Relaxed structures: ZnS

Biaxial strain was applied to ZnS in the (10-10) plane. Positive strain is tensile. The atoms and the rest of the lattice relaxed, so that the only stress is the imposed one.

ZnS (P63mc), -1.2% biaxial strain in the (10-10) plane, relaxed in HSE06:
{"group": "Cmc2_1", "cell": {"a": 3.789, "b": 6.709, "c": 24.771}, "sites": [["S", "4a", 0, 0.0004, 0.906], ["S", "4a", 0, 0.3286, 0.5309], ["S", "4a", 0, 0.3295, 0.7811], ["S", "4a", 0, 0.3427, 0.1558], ["Zn", "4a", 0, 0.0019, 0.0002], ["Zn", "4a", 0, 0.3268, 0.6251], ["Zn", "4a", 0, 0.3309, 0.8753], ["Zn", "4a", 0, 0.34, 0.2502]]}

ZnS (P63mc), -1.2% biaxial strain in the (10-10) plane, relaxed in PBEsol:
{"group": "Cmc2_1", "cell": {"a": 3.741, "b": 6.626, "c": 24.465}, "sites": [["S", "4a", 0, 0.0005, 0.906], ["S", "4a", 0, 0.3284, 0.5309], ["S", "4a", 0, 0.3295, 0.7811], ["S", "4a", 0, 0.343, 0.1558], ["Zn", "4a", 0, 0.0019, 0.0002], ["Zn", "4a", 0, 0.3267, 0.6251], ["Zn", "4a", 0, 0.3308, 0.8753], ["Zn", "4a", 0, 0.3402, 0.2502]]}

ZnS (P63mc), -1.2% biaxial strain in the (10-10) plane, relaxed in r2SCAN:
{"group": "Cmc2_1", "cell": {"a": 3.764, "b": 6.664, "c": 24.614}, "sites": [["S", "4a", 0, 0.0004, 0.906], ["S", "4a", 0, 0.3284, 0.5309], ["S", "4a", 0, 0.3294, 0.7812], ["S", "4a", 0, 0.3429, 0.1559], ["Zn", "4a", 0, 0.0019, 0.0002], ["Zn", "4a", 0, 0.3267, 0.6251], ["Zn", "4a", 0, 0.3308, 0.8753], ["Zn", "4a", 0, 0.3402, 0.2502]]}

ZnS (P63mc), -1.2% biaxial strain in the (10-10) plane, relaxed in r2SCAN+D3(BJ):
{"group": "Cmc2_1", "cell": {"a": 3.744, "b": 6.632, "c": 24.489}, "sites": [["S", "4a", 0, 0.0004, 0.906], ["S", "4a", 0, 0.3283, 0.5309], ["S", "4a", 0, 0.3292, 0.7811], ["S", "4a", 0, 0.3433, 0.1558], ["Zn", "4a", 0, 0.002, 0.0002], ["Zn", "4a", 0, 0.3264, 0.6251], ["Zn", "4a", 0, 0.3307, 0.8753], ["Zn", "4a", 0, 0.3405, 0.2502]]}

ZnS (P63mc), -1.2% biaxial strain in the (10-10) plane, relaxed in HISS:
{"group": "Cmc2_1", "cell": {"a": 3.765, "b": 6.665, "c": 24.617}, "sites": [["S", "4a", 0, 0.0004, 0.906], ["S", "4a", 0, 0.3286, 0.5309], ["S", "4a", 0, 0.3295, 0.7811], ["S", "4a", 0, 0.3425, 0.1558], ["Zn", "4a", 0, 0.0018, 0.0002], ["Zn", "4a", 0, 0.327, 0.6251], ["Zn", "4a", 0, 0.3308, 0.8753], ["Zn", "4a", 0, 0.3401, 0.2502]]}

ZnS (P63mc), -2.4% biaxial strain in the (10-10) plane, relaxed in HSE06:
{"group": "Cmc2_1", "cell": {"a": 3.743, "b": 6.777, "c": 24.47}, "sites": [["S", "4a", 0, 0.0008, 0.9057], ["S", "4a", 0, 0.3237, 0.5306], ["S", "4a", 0, 0.3254, 0.7808], ["S", "4a", 0, 0.3523, 0.1555], ["Zn", "4a", 0, 0.0038, 0.0005], ["Zn", "4a", 0, 0.3202, 0.6254], ["Zn", "4a", 0, 0.3283, 0.8756], ["Zn", "4a", 0, 0.347, 0.2505]]}

ZnS (P63mc), -2.4% biaxial strain in the (10-10) plane, relaxed in PBEsol:
{"group": "Cmc2_1", "cell": {"a": 3.695, "b": 6.695, "c": 24.168}, "sites": [["S", "4a", 0, 0.0008, 0.9057], ["S", "4a", 0, 0.3233, 0.5306], ["S", "4a", 0, 0.3254, 0.7809], ["S", "4a", 0, 0.3529, 0.1555], ["Zn", "4a", 0, 0.0039, 0.0005], ["Zn", "4a", 0, 0.3198, 0.6254], ["Zn", "4a", 0, 0.328, 0.8757], ["Zn", "4a", 0, 0.3473, 0.2505]]}

ZnS (P63mc), -2.4% biaxial strain in the (10-10) plane, relaxed in r2SCAN:
{"group": "Cmc2_1", "cell": {"a": 3.718, "b": 6.733, "c": 24.315}, "sites": [["S", "4a", 0, 0.0007, 0.9057], ["S", "4a", 0, 0.3235, 0.5306], ["S", "4a", 0, 0.3253, 0.7809], ["S", "4a", 0, 0.3528, 0.1556], ["Zn", "4a", 0, 0.0039, 0.0005], ["Zn", "4a", 0, 0.3198, 0.6254], ["Zn", "4a", 0, 0.3281, 0.8756], ["Zn", "4a", 0, 0.3473, 0.2505]]}

ZnS (P63mc), -2.4% biaxial strain in the (10-10) plane, relaxed in r2SCAN+D3(BJ):
{"group": "Cmc2_1", "cell": {"a": 3.699, "b": 6.702, "c": 24.192}, "sites": [["S", "4a", 0, 0.0008, 0.9057], ["S", "4a", 0, 0.3232, 0.5306], ["S", "4a", 0, 0.325, 0.7809], ["S", "4a", 0, 0.3534, 0.1555], ["Zn", "4a", 0, 0.004, 0.0005], ["Zn", "4a", 0, 0.3194, 0.6254], ["Zn", "4a", 0, 0.3279, 0.8757], ["Zn", "4a", 0, 0.3477, 0.2505]]}

ZnS (P63mc), -2.4% biaxial strain in the (10-10) plane, relaxed in HISS:
{"group": "Cmc2_1", "cell": {"a": 3.719, "b": 6.732, "c": 24.318}, "sites": [["S", "4a", 0, 0.0008, 0.9057], ["S", "4a", 0, 0.3238, 0.5306], ["S", "4a", 0, 0.3254, 0.7809], ["S", "4a", 0, 0.352, 0.1556], ["Zn", "4a", 0, 0.0037, 0.0005], ["Zn", "4a", 0, 0.3205, 0.6254], ["Zn", "4a", 0, 0.3283, 0.8756], ["Zn", "4a", 0, 0.347, 0.2505]]}

ZnS (P63mc), -3.6% biaxial strain in the (10-10) plane, relaxed in HSE06:
{"group": "Cmc2_1", "cell": {"a": 3.697, "b": 6.848, "c": 24.169}, "sites": [["S", "4a", 0, 0.0011, 0.9054], ["S", "4a", 0, 0.3189, 0.5303], ["S", "4a", 0, 0.3214, 0.7805], ["S", "4a", 0, 0.3619, 0.1552], ["Zn", "4a", 0, 0.0056, 0.0008], ["Zn", "4a", 0, 0.3135, 0.6257], ["Zn", "4a", 0, 0.3256, 0.876], ["Zn", "4a", 0, 0.3539, 0.2508]]}

ZnS (P63mc), -3.6% biaxial strain in the (10-10) plane, relaxed in PBEsol:
{"group": "Cmc2_1", "cell": {"a": 3.65, "b": 6.768, "c": 23.871}, "sites": [["S", "4a", 0, 0.0013, 0.9054], ["S", "4a", 0, 0.3183, 0.5303], ["S", "4a", 0, 0.3212, 0.7805], ["S", "4a", 0, 0.3631, 0.1552], ["Zn", "4a", 0, 0.0058, 0.0009], ["Zn", "4a", 0, 0.3127, 0.6257], ["Zn", "4a", 0, 0.3253, 0.876], ["Zn", "4a", 0, 0.3545, 0.2508]]}

ZnS (P63mc), -3.6% biaxial strain in the (10-10) plane, relaxed in r2SCAN:
{"group": "Cmc2_1", "cell": {"a": 3.672, "b": 6.804, "c": 24.016}, "sites": [["S", "4a", 0, 0.0011, 0.9054], ["S", "4a", 0, 0.3186, 0.5303], ["S", "4a", 0, 0.3211, 0.7806], ["S", "4a", 0, 0.3626, 0.1552], ["Zn", "4a", 0, 0.0058, 0.0008], ["Zn", "4a", 0, 0.313, 0.6257], ["Zn", "4a", 0, 0.3254, 0.876], ["Zn", "4a", 0, 0.3545, 0.2508]]}

ZnS (P63mc), -3.6% biaxial strain in the (10-10) plane, relaxed in r2SCAN+D3(BJ):
{"group": "Cmc2_1", "cell": {"a": 3.653, "b": 6.775, "c": 23.895}, "sites": [["S", "4a", 0, 0.0011, 0.9054], ["S", "4a", 0, 0.3182, 0.5302], ["S", "4a", 0, 0.3208, 0.7805], ["S", "4a", 0, 0.3635, 0.1552], ["Zn", "4a", 0, 0.0058, 0.0009], ["Zn", "4a", 0, 0.3124, 0.6257], ["Zn", "4a", 0, 0.3251, 0.876], ["Zn", "4a", 0, 0.3551, 0.2509]]}

ZnS (P63mc), -3.6% biaxial strain in the (10-10) plane, relaxed in HISS:
{"group": "Cmc2_1", "cell": {"a": 3.673, "b": 6.803, "c": 24.019}, "sites": [["S", "4a", 0, 0.0011, 0.9054], ["S", "4a", 0, 0.319, 0.5303], ["S", "4a", 0, 0.3213, 0.7806], ["S", "4a", 0, 0.3615, 0.1552], ["Zn", "4a", 0, 0.0055, 0.0008], ["Zn", "4a", 0, 0.3139, 0.6257], ["Zn", "4a", 0, 0.3256, 0.876], ["Zn", "4a", 0, 0.3541, 0.2508]]}

ZnS (P63mc), -3.6% biaxial strain in the (10-10) plane, other dimensions held, relaxed in HSE06:
{"group": "Cmc2_1", "cell": {"a": 3.697, "b": 6.643, "c": 24.169}, "sites": [["S", "4a", 0, 0.0007, 0.9058], ["S", "4a", 0, 0.3248, 0.5307], ["S", "4a", 0, 0.3264, 0.7809], ["S", "4a", 0, 0.3502, 0.1556], ["Zn", "4a", 0, 0.0033, 0.0005], ["Zn", "4a", 0, 0.3217, 0.6253], ["Zn", "4a", 0, 0.3287, 0.8756], ["Zn", "4a", 0, 0.3455, 0.2504]]}

ZnS (P63mc), -3.6% biaxial strain in the (10-10) plane, other dimensions held, relaxed in PBEsol:
{"group": "Cmc2_1", "cell": {"a": 3.65, "b": 6.558, "c": 23.871}, "sites": [["S", "4a", 0, 0.0007, 0.9058], ["S", "4a", 0, 0.3246, 0.5307], ["S", "4a", 0, 0.3264, 0.7809], ["S", "4a", 0, 0.3507, 0.1556], ["Zn", "4a", 0, 0.0033, 0.0005], ["Zn", "4a", 0, 0.3213, 0.6253], ["Zn", "4a", 0, 0.3286, 0.8756], ["Zn", "4a", 0, 0.3456, 0.2505]]}

ZnS (P63mc), -3.6% biaxial strain in the (10-10) plane, other dimensions held, relaxed in r2SCAN:
{"group": "Cmc2_1", "cell": {"a": 3.672, "b": 6.598, "c": 24.016}, "sites": [["S", "4a", 0, 0.0007, 0.9058], ["S", "4a", 0, 0.3247, 0.5307], ["S", "4a", 0, 0.3263, 0.781], ["S", "4a", 0, 0.3505, 0.1556], ["Zn", "4a", 0, 0.0033, 0.0005], ["Zn", "4a", 0, 0.3215, 0.6253], ["Zn", "4a", 0, 0.3287, 0.8756], ["Zn", "4a", 0, 0.3457, 0.2505]]}

ZnS (P63mc), -3.6% biaxial strain in the (10-10) plane, other dimensions held, relaxed in r2SCAN+D3(BJ):
{"group": "Cmc2_1", "cell": {"a": 3.653, "b": 6.564, "c": 23.895}, "sites": [["S", "4a", 0, 0.0007, 0.9058], ["S", "4a", 0, 0.3246, 0.5306], ["S", "4a", 0, 0.3262, 0.7809], ["S", "4a", 0, 0.3508, 0.1556], ["Zn", "4a", 0, 0.0033, 0.0005], ["Zn", "4a", 0, 0.3213, 0.6253], ["Zn", "4a", 0, 0.3285, 0.8756], ["Zn", "4a", 0, 0.3458, 0.2505]]}

ZnS (P63mc), -3.6% biaxial strain in the (10-10) plane, other dimensions held, relaxed in HISS:
{"group": "Cmc2_1", "cell": {"a": 3.673, "b": 6.6, "c": 24.019}, "sites": [["S", "4a", 0, 0.0007, 0.9058], ["S", "4a", 0, 0.3249, 0.5307], ["S", "4a", 0, 0.3263, 0.7809], ["S", "4a", 0, 0.3499, 0.1556], ["Zn", "4a", 0, 0.0032, 0.0005], ["Zn", "4a", 0, 0.322, 0.6253], ["Zn", "4a", 0, 0.3287, 0.8756], ["Zn", "4a", 0, 0.3455, 0.2504]]}
